InAuO (Pma2)

InAuO was derived from InCuO (Pma2; itself made from Cu2O by substitution) by replacing Cu by Au.

rev-vdW-DF2: plane-wave DFT (VASP), gave the structure

Computing times, on virtual CPUs of a shared server
Method | k-points | One run
rev-vdW-DF2 (VASP) | 5×8×4 | 2.7 min on 6 CPUs
r2SCAN+rVV10 (VASP) | 5×8×4 | 9.9 min on 16 CPUs
One run is the wall time to compute the 12-atom cell from scratch, at fixed geometry with those k-points, plus any analysis of its bands, orbitals and charges, which differs between methods.

A machine-learned potential finds that this structure, once disturbed, distorts and gains at least 55 meV per atom. The density of states is a broadened average over interpolated bands, and can be 20% or more from the value at the Fermi level itself.

The crystal is orthorhombic, Pma2 (No. 28), with a = 6.790 Å, b = 4.217 Å, c = 8.506 Å. Its sites are O 2c (1/4, 0.215, 0.977), 2c (1/4, 0.593, 0.607); Au 2c (3/4, 0.083, 0.781), 2b (0, 1/2, 0.978); In 2c (3/4, 0.102, 0.199), 2b (0, 1/2, 0.458).

Property | rev-vdW-DF2
Formation energy (eV/atom) | −0.351
Volume per atom (Å³) | 20.29
Density of states within 0.4 eV of E_F (states/eV per atom) | 0.17

It has no band gap in rev-vdW-DF2.